Crystal record: PdFe (C2/m)

This crystal was modelled from NiFe (C2/m; itself made from Fe by substitution) by replacing Ni by Pd.

Method
PBEsol: plane-wave DFT, gave the structure
PET-OMat-S: machine-learned potential, relaxed for itself
r2SCAN: meta-GGA DFT, at the PBEsol geometry

Computing times, on virtual CPUs of a shared Intel Xeon (Granite Rapids) server
Method | k-points | One run
PBEsol | 15×10×15 | 3.5 min on 4 CPUs
r2SCAN | 15×10×15 | 1.7 min on 6 CPUs
PET-OMat-S | n/a | under 1 s on 1 CPU
One run is the wall time to compute the 4-atom cell from scratch, at fixed geometry with those k-points, plus any analysis of its bands, orbitals and charges, which differs between methods.

The cell's proportions changed by 27% as it relaxed. The density of states is a broadened average over interpolated bands, and can be 20% or more from the value at the Fermi level itself. The Fermi velocity is from interpolated bands, which at times puts it 10 to 20% too low. Bulk PdFe was computed with parallel spins. At its relaxed geometry under PBEsol, the lower of two antiparallel starts ends about 30 meV per magnetic atom higher, and no other order was tried.

Properties
Property | Method and value
Formation energy (eV/atom) | PBEsol gives −0.017, PET-OMat-S gives −0.046
Spin moment per atom (μB) | PBEsol gives 1.59, r2SCAN gives 1.68
Volume per atom (Å³) | PBEsol gives 13.22, PET-OMat-S gives 12.74
Bulk modulus (GPa) | PET-OMat-S gives 204
Density of states at E_F (states/eV per atom) | PBEsol gives 0.66, r2SCAN gives 0.59
Mean Fermi velocity (10⁵ m/s) | PBEsol gives 3.8, r2SCAN gives 4.2

It has no band gap in PBEsol, and the states at the Fermi level are mainly Fe d and Pd d.

Experiment
A sample of this composition has been made, with a cell that fits Fm-3m (Tamura et al., 2018).

Stability
At 0 K, PET-OMat-S finds no imaginary vibration in a supercell of 64 atoms.

Structure
The crystal is monoclinic (C2/m). Its primitive cell in extended XYZ format, in Å:
4
Lattice="0 2.7069 0 -1.6902 0 4.2166 4.4497 -1.3535 0.4546" pbc="T T T"
Fe 0.63 1.353 1.635
Fe 2.129 0 3.036
Pd -0.402 0 3.662
Pd 3.161 1.353 1.009